Relaxed structures: Ag5BiO5

In Ag5BiO5, every Ag atom was replaced by Na, Cu or Au. Each began in the structure of Ag5BiO5, and the atoms and the lattice relaxed within its symmetry.

Ag5BiO5 (C2/m), unstable to distortion according to a learned potential, relaxed in PBEsol (GPAW):
{"group": "C2/m", "cell": {"a": 11.242, "b": 4.386, "c": 7.065, "beta": 116.29}, "sites": [["Ag", "2a", 0, 0, 0], ["Ag", "4i", 0.1348, 0.5, 0.8948], ["Ag", "4i", 0.1522, 0.5, 0.3055], ["Bi", "2c", 0, 0, 0.5], ["O", "2d", 0, 0.5, 0.5], ["O", "4i", 0.1256, 0, 0.3328], ["O", "4i", 0.1714, 0, 0.7961]]}

Na5BiO5 (C2/m), relaxed in PBEsol (GPAW):
{"group": "C2/m", "cell": {"a": 10.893, "b": 4.535, "c": 6.527, "beta": 108.65}, "sites": [["Bi", "2c", 0, 0, 0.5], ["Na", "2a", 0, 0, 0], ["Na", "4i", 0.1789, 0.5, 0.357], ["Na", "4i", 0.1965, 0.5, 0.8255], ["O", "2d", 0, 0.5, 0.5], ["O", "4i", 0.1379, 0, 0.3379], ["O", "4i", 0.1493, 0, 0.8041]]}

Cu5BiO5 (C2/m), unstable to distortion according to a learned potential, relaxed in PBEsol (GPAW):
{"group": "C2/m", "cell": {"a": 9.587, "b": 4.374, "c": 6.439, "beta": 110.0}, "sites": [["Bi", "2c", 0, 0, 0.5], ["Cu", "2a", 0, 0, 0], ["Cu", "4i", 0.1043, 0.5, 0.1986], ["Cu", "4i", 0.174, 0.5, 0.8348], ["O", "2d", 0, 0.5, 0.5], ["O", "4i", 0.1437, 0, 0.2778], ["O", "4i", 0.1944, 0, 0.8314]]}

Au5BiO5 (C2/m), unstable to distortion according to a learned potential, relaxed in PBEsol (GPAW):
{"group": "C2/m", "cell": {"a": 10.538, "b": 4.404, "c": 7.403, "beta": 96.1}, "sites": [["Au", "2a", 0, 0, 0], ["Au", "4i", 0.1218, 0.5, 0.8413], ["Au", "4i", 0.1375, 0.5, 0.2234], ["Bi", "2c", 0, 0, 0.5], ["O", "2d", 0, 0.5, 0.5], ["O", "4i", 0.125, 0, 0.2414], ["O", "4i", 0.1614, 0, 0.722]]}

Na5BiO5 (C2/m), held on the lattice of Ag5BiO5, relaxed in r2SCAN (VASP):
{"group": "C2/m", "cell": {"a": 11.437, "b": 4.405, "c": 7.113, "beta": 116.55}, "sites": [["Bi", "2c", 0, 0, 0.5], ["Na", "2a", 0, 0, 0], ["Na", "4i", 0.175, 0.5, 0.3679], ["Na", "4i", 0.204, 0.5, 0.829], ["O", "2d", 0, 0.5, 0.5], ["O", "4i", 0.1229, 0, 0.3436], ["O", "4i", 0.1653, 0, 0.7977]]}

Na5BiO5 (C2/m), held on the lattice of Ag5BiO5, relaxed in PBEsol (GPAW):
{"group": "C2/m", "cell": {"a": 11.268, "b": 4.383, "c": 7.072, "beta": 116.54}, "sites": [["Bi", "2c", 0, 0, 0.5], ["Na", "2a", 0, 0, 0], ["Na", "4i", 0.1743, 0.5, 0.3647], ["Na", "4i", 0.2031, 0.5, 0.8287], ["O", "2d", 0, 0.5, 0.5], ["O", "4i", 0.1231, 0, 0.3428], ["O", "4i", 0.1669, 0, 0.7985]]}
